Relaxed structures: HfSnS4

One point defect at a time was put into HfSnS4: S vacancy (next to 1 Hf and 2 Sn); Hf-on-Sn antisite; H interstitial. The perfect cell has 24 atoms. Its lattice was held, and the atoms relaxed.

A neutral S vacancy (next to 1 Hf and 2 Sn) in HfSnS4 (Imma), 24-atom cell, relaxed in r2SCAN (VASP):
23
Lattice="-7.2954 0 0 0 -7.346 0 0 0 10.5079" pbc="T T T"
S -5.516 -2.158 0.072
S -1.913 -1.457 0.108
Sn -3.965 -7.123 0.16
S -3.623 -3.673 2.532
Hf -5.529 -1.976 2.602
S -0.018 -0.119 2.602
S -0.115 -3.652 2.732
Hf -1.934 -1.815 2.674
S -3.786 -0.183 2.848
S -5.471 -5.543 5.078
S -5.553 -1.915 5.208
Sn -0.003 -0.034 5.176
Sn -0.091 -3.646 5.298
S -1.831 -1.785 5.27
S -1.762 -5.53 5.36
Hf -5.341 -5.574 7.459
S -3.582 -7.262 7.837
S -7.131 -7.295 7.882
S -7.18 -3.838 7.85
S -3.625 -3.803 7.93
Hf -1.72 -5.64 7.99
Sn -3.384 -3.39 10.429
S -1.825 -5.314 10.476

A neutral S vacancy (next to 1 Hf and 2 Sn) in HfSnS4 (Imma), 24-atom cell, relaxed in PBE (VASP):
23
Lattice="-7.3244 0 0 0 -7.4287 0 0 0 10.6164" pbc="T T T"
S -5.545 -2.191 0.086
S -1.887 -1.489 0.131
Sn -3.949 -7.231 0.17
S -3.646 -3.707 2.554
Hf -5.562 -2 2.63
S -0.027 -0.138 2.61
Hf -1.957 -1.849 2.705
S -0.124 -3.688 2.775
S -3.811 -0.205 2.896
S -5.486 -5.608 5.114
S -5.575 -1.937 5.248
Sn -0.004 -0.025 5.206
S -1.851 -1.784 5.316
S -1.782 -5.588 5.437
Sn -0.107 -3.673 5.36
Hf -5.362 -5.624 7.503
S -3.603 -7.324 7.941
S -7.202 -3.89 7.931
S -7.145 -7.355 7.966
S -3.635 -3.855 8.005
Hf -1.716 -5.71 8.078
Sn -3.392 -3.421 10.528
S -1.827 -5.366 10.574

A neutral Hf-on-Sn antisite in HfSnS4 (Imma), 24-atom cell, relaxed in r2SCAN (VASP):
{"group": "P2/m", "cell": {"a": 7.346, "b": 7.295, "c": 10.508, "beta": 90.0}, "sites": [["Hf", "1c", 0, 0, 0.5], ["Hf", "4o", 0.2477, 0.2517, 0.2541], ["S", "2m", 0.007, 0, 0.2572], ["S", "2m", 0.4897, 0, 0.2539], ["S", "2n", 0.0068, 0.5, 0.2492], ["S", "2n", 0.4901, 0.5, 0.2485], ["S", "4o", 0.2476, 0.245, 0.4959], ["S", "4o", 0.2493, 0.2552, 0.0062], ["Sn", "1b", 0, 0.5, 0], ["Sn", "1e", 0.5, 0.5, 0], ["Sn", "1g", 0.5, 0, 0.5]]}

A neutral Hf-on-Sn antisite in HfSnS4 (Imma), 24-atom cell, relaxed in PBE (VASP):
{"group": "P2/m", "cell": {"a": 7.429, "b": 7.324, "c": 10.616, "beta": 90.0}, "sites": [["Hf", "1c", 0, 0, 0.5], ["Hf", "4o", 0.2463, 0.2521, 0.2555], ["S", "2m", 0.0069, 0, 0.2584], ["S", "2m", 0.4865, 0, 0.2539], ["S", "2n", 0.0073, 0.5, 0.2499], ["S", "2n", 0.4874, 0.5, 0.249], ["S", "4o", 0.2463, 0.245, 0.4956], ["S", "4o", 0.2491, 0.2546, 0.0081], ["Sn", "1b", 0, 0.5, 0], ["Sn", "1e", 0.5, 0.5, 0], ["Sn", "1g", 0.5, 0, 0.5]]}

A neutral H interstitial in HfSnS4 (Imma), 24-atom cell, relaxed in r2SCAN (VASP):
25
Lattice="-7.2954 0 0 0 -7.346 0 0 0 10.5079" pbc="T T T"
S -5.356 -1.876 0.088
S -1.793 -1.876 0.088
S -7.222 -3.807 2.598
S -3.575 -3.729 2.561
Hf -5.472 -2.057 2.627
Hf -1.677 -2.057 2.627
S -7.222 -0.228 2.627
S -3.575 -0.22 2.565
H -3.575 -6.643 3.554
S -5.398 -1.949 5.157
S -1.752 -1.949 5.157
Sn -7.222 -0.108 5.239
S -5.412 -5.602 5.284
S -1.738 -5.602 5.284
Sn -7.222 -3.765 5.28
Hf -5.408 -5.58 7.84
Hf -1.741 -5.58 7.84
S -7.222 -0.016 7.832
S -3.575 -0.031 7.771
S -7.222 -3.805 7.851
S -3.575 -3.814 7.86
Sn -3.575 -0.054 10.272
S -5.382 -5.603 10.392
S -1.768 -5.603 10.392
Sn -3.575 -3.744 10.443

A neutral H interstitial in HfSnS4 (Imma), 24-atom cell, relaxed in PBE (VASP):
25
Lattice="-7.3244 0 0 0 -7.4287 0 0 0 10.6164" pbc="T T T"
S -5.381 -1.885 0.107
S -1.797 -1.885 0.107
S -7.251 -3.844 2.616
S -3.589 -3.764 2.589
S -3.589 -0.238 2.592
Hf -5.494 -2.087 2.658
Hf -1.684 -2.087 2.658
S -7.251 -0.249 2.655
H -3.589 -6.766 3.614
S -5.411 -1.973 5.201
S -1.767 -1.973 5.201
S -5.424 -5.66 5.35
S -1.753 -5.66 5.35
Sn -7.251 -3.806 5.337
Sn -7.251 -0.107 5.291
S -3.589 -0.018 7.841
S -7.251 -7.428 7.914
Hf -5.431 -5.637 7.918
Hf -1.747 -5.637 7.918
S -7.251 -3.854 7.934
S -3.589 -3.865 7.937
Sn -3.589 -0.046 10.363
S -5.41 -5.663 10.483
S -1.768 -5.663 10.483
Sn -3.589 -3.779 10.549
